Crystal record: YPt3Ge (P4mm)

The starting structure is a calculated one, made by putting other elements into a structure from the Materials Project or the Crystallography Open Database and relaxing it with the learned potential PET-OMat.

Structure relaxed by r2SCAN in our DFT code. Relaxed separately: the hybrid HSE06 (our DFT code).

Computing times, on virtual CPUs of a shared AMD EPYC server
Method | k-points | One run
r2SCAN (our DFT code) | 9×9×6 | 45 s on 1 CPU
r2SCAN+SOC (our DFT code) | 9×9×6 | 77 s on 1 CPU
HSE06 (our DFT code) | 7×7×5 | 85 s on 2 CPUs
One run is the wall time to compute the 5-atom cell from scratch, at fixed geometry with those k-points, plus any analysis of its bands, orbitals and charges, which differs between methods.

The plasma energy is the unscreened one, from the bands' slopes on the Fermi surface, which was sampled on a fine grid of its own, and not on the k-mesh. It is not the plasmon's energy, which is shifted by transitions between bands. Among metals that have been measured, Drude fits to optical data mostly come within 10% of such values for simple and noble metals. They are up to about 40% lower for transition metals and their compounds, and lower still for strongly correlated ones. The mean over directions is a root mean square. Spin-orbit coupling can matter with Pt: in tests on metals with 5d elements, it lowered the plasma energy by 5% typically and 17% at most. The resistivity is only the part that phonons cause in a perfect, ordered crystal, by the Boltzmann equation with harmonic phonons and no thermal expansion. In tests, half of 74 compounds measured 1.1 to 2 times r2SCAN's value, or 1.2 to 2.1 times PBEsol's, in part from their defects. A quarter measured more, carbides often several times as much, and a few about a third less than was computed. Spin-orbit coupling is left out, and can matter with Pt: in tests with Ta, W, Re, Ir and Pt, leaving it out put the resistivity 4 to 36% low. The mean over directions is the inverse of the mean conductivity, and is near a polycrystal's value. HSE06 tends to make a metal's bands too wide and its moments too large, so a GGA is often nearer to measurement.

The crystal is tetragonal (P4mm). Its primitive cell in fractional coordinates:
a, b, c = 4.031, 4.031, 5.732 Å; α, β, γ = 90°, 90°, 90°
Ge 0.5 0.5 0.6723
Y 0 0 0.0058
Pt 0.5 0.5 0.082
Pt 0.5 0 0.4207
Pt 0 0.5 0.4207

Property | Method and value
Formation energy (eV/atom) | r2SCAN gives −0.989, HSE06 gives −1.080
Volume per atom (Å³) | r2SCAN gives 18.63, HSE06 gives 18.56
Resistivity from phonons at 300 K (mean over directions), in μΩ cm | r2SCAN gives 18.4
Drude plasma energy (mean over directions), in eV | r2SCAN gives 4.77

It has no band gap in r2SCAN. It has none in HSE06 either. GAM in the program VASP disagrees on the formation energy, giving −0.680 eV/atom.

At 0 K, r2SCAN finds no imaginary vibration in a supercell of 90 atoms.